Orthorhombic Mg4ZnO5 from first principles

The starting structure is that of MgO (Fm-3m), with 1/5 of the Mg replaced by Zn in one ordered arrangement.

The geometry is from PBEsol (our DFT code, 420 eV cutoff) under symmetry constraints. Single-point runs followed with the hybrid HSE06@PBE (GPAW) and PBE+D4+U (VASP; U = 5 eV on Zn d).

Computing times, on virtual CPUs of a shared Intel Xeon (Granite Rapids) server
Method | k-points | One run
PBEsol (our DFT code) | 9×9×9 | 70 s on 1 CPU
PBE+D4+U (VASP) | 9×9×9 | not given
r2SCAN (our DFT code) | 9×9×9 | 40 s on 2 CPUs
HSE06@PBE (GPAW) | 5×5×5 | not given
One run is the wall time to compute the 10-atom cell from scratch, at fixed geometry with those k-points, plus any analysis of its bands, orbitals and charges, which differs between methods.

The HSE06@PBE k-mesh misses a band edge, which was reached by a step of 0.09 eV along the PBEsol bands. In PBEsol, the valence edge lies off the points of symmetry and was only roughly located, which at times puts the hole mass 10% or more off.

The crystal is orthorhombic (Immm). Its primitive cell in POSCAR format:
Mg4ZnO5
1.0
-2.9901 0 0
0 4.2231 0
1.495 -2.1116 -7.4648
O Mg Zn
5 4 1
Direct
0.3978 0.8978 0.7955
0.8003 0.3003 0.6006
0.1997 0.6997 0.3994
0.6022 0.1022 0.2045
0 0.5 0
0.5997 0.5997 0.1993
0.4003 0.4003 0.8007
0.7994 0.7994 0.5987
0.2006 0.2006 0.4013
0 0 0

Mg has 6 O at 2.10 to 2.11 Å; Zn has 6 O at 2.11 to 2.14 Å.

At 0 K, PBEsol finds no imaginary vibration at the zone centre.

Property | Method and value
Band gap (eV) | PBEsol gives 3.21, HSE06@PBE gives 5.20, PBE+D4+U gives 3.75
Formation energy (eV/atom) | PBEsol gives −2.490
Volume per atom (Å³) | PBEsol gives 9.43
Bulk modulus (GPa) | PBEsol gives 163
Harmonic-mean electron mass (m_e) | PBEsol gives 0.327, PBE+D4+U gives 0.332
Harmonic-mean hole mass (m_e) | PBEsol gives 2.15

In PBEsol the gap is indirect; the valence edge is mainly O p and Zn d; the conduction edge is mainly O s, Mg s and Zn s.